Relaxed structures: La5Ga4Al

Films of La5Ga4Al with (101) faces were cut to different thicknesses. Each has the bulk's composition, and bare surfaces. Indices refer to the conventional cell of the ordered crystal (P4/mmm). On the cubic axes of the simpler crystal in which Al and Ga aren't told apart, (101) is of the type {510}. The in-plane lattice was held at the bulk's, and all atoms relaxed.

The (101) surface of La5Ga4Al (P4/mmm), 3.6 Å film, relaxed in r2SCAN:
10
Lattice="19.3629 0 0 0 3.7697 0 0 0 15.9169" pbc="T T F"
La 14.907 0 6.002
La 11.081 0 6.651
Ga 13.3 1.885 7.697
La 18.625 0 7.958
Ga 1.741 1.885 7.962
Al 8.944 1.885 7.958
Ga 16.147 1.885 7.955
Ga 4.588 1.885 8.22
La 6.807 0 9.266
La 2.981 0 9.915

The (101) surface of La5Ga4Al (P4/mmm), 3.6 Å film, relaxed in PBEsol:
10
Lattice="19.029 0 0 0 3.7136 0 0 0 15.9169" pbc="T T F"
La 14.636 0 6.264
La 10.936 0 6.688
Ga 1.737 1.857 7.676
Ga 13.021 1.857 7.946
La 18.304 0 7.958
Ga 4.558 1.857 7.971
Al 8.79 1.857 7.958
Ga 15.842 1.857 8.24
La 6.643 0 9.229
La 2.943 0 9.653

The (101) surface of La5Ga4Al (P4/mmm), 7.3 Å film, relaxed in r2SCAN:
20
Lattice="19.3629 0 0 0 3.7697 0 0 0 19.5591" pbc="T T F"
Ga 1.755 1.885 6.723
La 11.019 0 6.926
Ga 4.529 1.885 6.964
La 14.601 0 7.593
La 18.795 0 7.94
La 6.837 0 8.229
Al 9.435 1.885 8.752
La 2.965 0 8.858
Ga 12.144 1.885 9.108
Ga 16.481 1.885 9.206
Ga 0.67 1.885 10.353
Ga 5.006 1.885 10.451
La 14.186 0 10.701
Al 7.715 1.885 10.807
La 10.313 0 11.33
La 17.719 0 11.619
La 2.549 0 11.966
La 6.131 0 12.633
Ga 12.622 1.885 12.595
Ga 15.396 1.885 12.836

The (101) surface of La5Ga4Al (P4/mmm), 7.3 Å film, relaxed in PBEsol:
20
Lattice="19.029 0 0 0 3.7136 0 0 0 19.5591" pbc="T T F"
Ga 1.67 1.857 6.659
La 10.986 0 7.026
Ga 4.422 1.857 6.993
La 18.312 0 7.693
La 14.494 0 7.792
La 6.712 0 8.214
La 2.784 0 8.829
Al 9.312 1.857 8.771
Ga 12.025 1.857 9.235
Ga 16.44 1.857 9.488
Ga 0.414 1.857 10.071
Ga 4.83 1.857 10.324
La 14.071 0 10.73
Al 7.543 1.857 10.788
La 10.143 0 11.345
La 2.36 0 11.767
La 17.572 0 11.866
La 5.869 0 12.533
Ga 12.433 1.857 12.566
Ga 15.185 1.857 12.9

The (101) surface of La5Ga4Al (P4/mmm), 10.9 Å film, relaxed in r2SCAN:
30
Lattice="19.3629 0 0 0 3.7697 0 0 0 23.2013" pbc="T T F"
La 12.025 0 6.155
La 15.333 0 7.329
La 19.353 0 7.546
Ga 2.451 1.885 7.49
Ga 5.108 1.885 7.822
Al 10.257 1.885 7.782
Ga 12.973 1.885 8.454
La 7.628 0 8.558
Ga 17.23 1.885 9.024
La 3.362 0 9.815
Ga 0.713 1.885 10.058
La 10.91 0 10.374
Ga 5.893 1.885 10.396
La 14.842 0 10.5
La 17.888 0 11.601
Al 8.207 1.885 11.601
La 1.571 0 12.701
La 5.503 0 12.827
Ga 10.52 1.885 12.805
Ga 15.7 1.885 13.143
La 13.051 0 13.386
Ga 18.546 1.885 14.177
La 8.785 0 14.644
Ga 3.44 1.885 14.747
Al 6.156 1.885 15.419
Ga 11.305 1.885 15.38
La 16.423 0 15.655
Ga 13.963 1.885 15.711
La 1.08 0 15.873
La 4.389 0 17.046

The (101) surface of La5Ga4Al (P4/mmm), 10.9 Å film, relaxed in PBEsol:
30
Lattice="19.029 0 0 0 3.7136 0 0 0 23.2013" pbc="T T F"
La 11.845 0 6.25
La 15.035 0 7.396
Ga 2.318 1.857 7.497
La 18.893 0 7.551
Ga 4.974 1.857 7.827
Al 10.037 1.857 7.853
Ga 12.741 1.857 8.544
La 7.47 0 8.604
Ga 16.872 1.857 9.102
La 3.257 0 9.798
Ga 0.655 1.857 10.017
La 10.731 0 10.396
Ga 5.741 1.857 10.395
La 14.541 0 10.584
La 17.58 0 11.601
Al 8.065 1.857 11.601
La 1.589 0 12.617
La 5.399 0 12.806
Ga 10.389 1.857 12.806
Ga 15.475 1.857 13.184
La 12.873 0 13.403
Ga 18.287 1.857 14.099
La 8.66 0 14.597
Ga 3.389 1.857 14.657
Al 6.093 1.857 15.349
Ga 11.156 1.857 15.374
La 16.266 0 15.65
Ga 13.813 1.857 15.705
La 1.095 0 15.805
La 4.285 0 16.951

The (101) surface of La5Ga4Al (P4/mmm), 14.6 Å film, relaxed in r2SCAN:
40
Lattice="19.3629 0 0 0 3.7697 0 0 0 26.8434" pbc="T T F"
La 10.753 0 6.654
Ga 1.548 1.885 6.797
Ga 4.332 1.885 6.91
La 14.479 0 7.479
La 18.545 0 7.744
La 6.551 0 8.478
Al 9.137 1.885 8.475
Ga 12.217 1.885 8.662
La 2.953 0 8.882
Ga 16.309 1.885 9.171
Ga 0.571 1.885 9.928
La 10.468 0 10.684
Ga 4.967 1.885 10.722
La 14.113 0 10.973
Al 7.79 1.885 11.02
La 17.763 0 11.559
La 2.298 0 11.99
Ga 12.071 1.885 12.658
La 6.101 0 13.066
Ga 15.536 1.885 13.194
Ga 0.14 1.885 13.649
La 9.575 0 13.777
Ga 3.605 1.885 14.185
La 13.378 0 14.853
La 17.275 0 15.285
Al 7.886 1.885 15.823
La 1.563 0 15.87
Ga 10.709 1.885 16.122
La 5.208 0 16.16
Ga 15.105 1.885 16.915
Ga 18.729 1.885 17.672
La 12.723 0 17.961
Ga 3.458 1.885 18.181
La 9.125 0 18.366
Al 6.539 1.885 18.368
La 16.493 0 19.1
La 1.197 0 19.364
Ga 11.344 1.885 19.934
Ga 14.128 1.885 20.046
La 4.923 0 20.19

The (101) surface of La5Ga4Al (P4/mmm), 14.6 Å film, relaxed in PBEsol:
40
Lattice="19.029 0 0 0 3.7136 0 0 0 26.8434" pbc="T T F"
La 10.749 0 6.774
Ga 1.583 1.857 6.82
Ga 4.354 1.857 7.057
La 14.372 0 7.589
La 18.23 0 7.676
Al 9.066 1.857 8.536
La 6.503 0 8.619
Ga 12.126 1.857 8.784
La 2.861 0 8.939
Ga 16.218 1.857 9.285
Ga 0.453 1.857 9.901
La 10.356 0 10.745
Ga 4.84 1.857 10.74
La 13.93 0 10.945
Al 7.721 1.857 11.122
La 17.47 0 11.665
La 2.235 0 11.943
Ga 11.994 1.857 12.69
La 5.946 0 13.086
Ga 15.175 1.857 13.192
Ga 0.231 1.857 13.652
La 9.46 0 13.757
Ga 3.411 1.857 14.154
La 13.17 0 14.9
La 16.964 0 15.179
Al 7.684 1.857 15.722
La 1.476 0 15.898
La 5.049 0 16.098
Ga 10.565 1.857 16.104
Ga 14.953 1.857 16.943
Ga 18.216 1.857 17.558
La 12.544 0 17.904
Ga 3.279 1.857 18.06
La 8.903 0 18.225
Al 6.339 1.857 18.307
La 16.204 0 19.168
La 1.033 0 19.255
Ga 11.052 1.857 19.786
Ga 13.822 1.857 20.024
La 4.656 0 20.069
